Relaxed structures: SrInSn4

In SrInSn4, a fraction x of the Sr atoms was replaced by Ca. Every composition used one cell of 12 atoms with 2 of these sites, and the atoms and the lattice relaxed.

SrInSn4 (C2/m), relaxed in PBEsol (our DFT code):
{"group": "C2/m", "cell": {"a": 8.356, "b": 10.531, "c": 4.586, "beta": 122.86}, "sites": [["In", "2d", 0, 0.5, 0.5], ["Sn", "8j", 0.2118, 0.337, 0.2123], ["Sr", "2a", 0, 0, 0]]}

SrInSn4 (C2/m), relaxed in r2SCAN (our DFT code):
{"group": "C2/m", "cell": {"a": 8.472, "b": 10.814, "c": 4.56, "beta": 122.13}, "sites": [["In", "2d", 0, 0.5, 0.5], ["Sn", "8j", 0.2064, 0.334, 0.2069], ["Sr", "2a", 0, 0, 0]]}

SrInSn4 (C2/m), relaxed in HISS (our DFT code):
{"group": "C2/m", "cell": {"a": 8.453, "b": 10.778, "c": 4.555, "beta": 122.18}, "sites": [["In", "2d", 0, 0.5, 0.5], ["Sn", "8j", 0.2056, 0.3326, 0.206], ["Sr", "2a", 0, 0, 0]]}

SrInSn4 (C2/m), relaxed in HSE06 (our DFT code):
{"group": "C2/m", "cell": {"a": 8.475, "b": 10.74, "c": 4.592, "beta": 122.39}, "sites": [["In", "2d", 0, 0.5, 0.5], ["Sn", "8j", 0.2075, 0.334, 0.2079], ["Sr", "2a", 0, 0, 0]]}

SrInSn4 (C2/m), relaxed in LDA (SIESTA):
{"group": "C2/m", "cell": {"a": 8.256, "b": 10.587, "c": 4.514, "beta": 122.79}, "sites": [["In", "2d", 0, 0.5, 0.5], ["Sn", "8j", 0.213, 0.3373, 0.2135], ["Sr", "2a", 0, 0, 0]]}

SrCaIn2Sn8 (C2/m), relaxed in r2SCAN (our DFT code):
{"group": "C2/m", "cell": {"a": 8.348, "b": 10.784, "c": 8.421, "beta": 114.34}, "sites": [["Ca", "2a", 0, 0, 0], ["In", "4i", 0.2455, 0, 0.7488], ["Sn", "8j", 0.1035, 0.1657, 0.3922], ["Sn", "8j", 0.1072, 0.3375, 0.8965], ["Sr", "2d", 0, 0.5, 0.5]]}

SrCaIn2Sn8 (C2/m), relaxed in HISS (our DFT code):
{"group": "C2/m", "cell": {"a": 8.357, "b": 10.716, "c": 8.429, "beta": 114.36}, "sites": [["Ca", "2a", 0, 0, 0], ["In", "4i", 0.2463, 0, 0.7491], ["Sn", "8j", 0.1032, 0.1668, 0.3937], ["Sn", "8j", 0.1057, 0.3356, 0.8968], ["Sr", "2d", 0, 0.5, 0.5]]}

SrCaIn2Sn8 (C2/m), relaxed in HSE06 (our DFT code):
{"group": "C2/m", "cell": {"a": 8.366, "b": 10.698, "c": 8.434, "beta": 113.88}, "sites": [["Ca", "2a", 0, 0, 0], ["In", "4i", 0.2461, 0, 0.749], ["Sn", "8j", 0.1043, 0.1656, 0.3922], ["Sn", "8j", 0.1071, 0.3368, 0.8958], ["Sr", "2d", 0, 0.5, 0.5]]}

SrCaIn2Sn8 (C2/m), relaxed in LDA (SIESTA):
{"group": "C2/m", "cell": {"a": 8.112, "b": 10.616, "c": 8.167, "beta": 112.97}, "sites": [["Ca", "2a", 0, 0, 0], ["In", "4i", 0.2454, 0, 0.7486], ["Sn", "8j", 0.1075, 0.1628, 0.3876], ["Sn", "8j", 0.1119, 0.3405, 0.8927], ["Sr", "2d", 0, 0.5, 0.5]]}

CaInSn4 (C2/m), relaxed in PBEsol (our DFT code):
{"group": "C2/m", "cell": {"a": 8.106, "b": 10.293, "c": 4.733, "beta": 125.69}, "sites": [["Ca", "2a", 0, 0, 0], ["In", "2d", 0, 0.5, 0.5], ["Sn", "8j", 0.2296, 0.3393, 0.2294]]}
